Crystal record: SrLaRu2Ge2 (P4mm)

This crystal was built from SrCaRu2Ge2 (P4mm) by replacing Ca by La.

Method
r2SCAN: meta-GGA DFT (our DFT code), gave the structure
PBEsol: plane-wave DFT (our DFT code), relaxed for itself

Computing times, on virtual CPUs of a shared AMD EPYC server
Method | k-points | One run
r2SCAN (our DFT code) | 8×8×5 | 51 s on 1 CPU
PBEsol (our DFT code) | 8×8×5 | 27 s on 1 CPU
LAK (VASP) | 8×8×5 | not given
MS0 (VASP) | 8×8×5 | not given
HSE06 (our DFT code) | 7×7×4 | 73 s on 4 CPUs
PBEsol+DMFT (w2dynamics) | 8×8×6 | not given
One run is the wall time to compute the 6-atom cell from scratch, at fixed geometry with those k-points, plus any analysis of its bands, orbitals and charges, which differs between methods. DMFT's k-points and times are for primitive cells, which can have fewer atoms, and one run covers its bands and all the iterations of its loop.

The plasma energy is the unscreened one, from the bands' slopes on the Fermi surface, which was sampled on a fine grid of its own, and not on the k-mesh. It is not the plasmon's energy, which is shifted by transitions between bands. Among metals that have been measured, Drude fits to optical data mostly come within 10% of such values for simple and noble metals. They are up to about 40% lower for transition metals and their compounds, and lower still for strongly correlated ones. The mean over directions is a root mean square. The resistivity is only the part that phonons cause in a perfect, ordered crystal, by the Boltzmann equation with harmonic phonons and no thermal expansion. In tests, half of 74 compounds measured 1.1 to 2 times r2SCAN's value, or 1.2 to 2.1 times PBEsol's, in part from their defects. A quarter measured more, carbides often several times as much, and a few about a third less than was computed. The mean over directions is the inverse of the mean conductivity, and is near a polycrystal's value.

Properties
Method | Formation energy (eV/atom) | Volume per atom (Å³) | Resistivity from phonons at 300 K (mean over directions), in μΩ cm | Drude plasma energy (mean over directions), in eV
r2SCAN | −0.632 | 22.76 | 79.9 | 2.55
PBEsol | −0.578 | 21.97 | 68.9 | 2.71

It has no band gap in r2SCAN. It has none in HSE06 either. Dynamical mean-field theory (PBEsol+DMFT in w2dynamics; U = 4.7 eV and J = 0.62 eV on Ru d; no 4f states) describes the paramagnet at 600 K. Such results depend on U and J. The paramagnet is a Fermi liquid. It has a mass enhancement of 1.1 and no large unscreened d moment.

Stability
At 0 K, r2SCAN finds no imaginary vibration in a supercell of 108 atoms.

Structure
The crystal is tetragonal (P4mm). Its primitive cell in fractional coordinates:
a, b, c = 4.358, 4.358, 7.192 Å; α, β, γ = 90°, 90°, 90°
La 0.5 0.5 0.3756
Ge 0 0 0.4973
Ge 0.5 0.5 0.8414
Sr 0 0 0.9934
Ru 0.5 0 0.6676
Ru 0 0.5 0.6676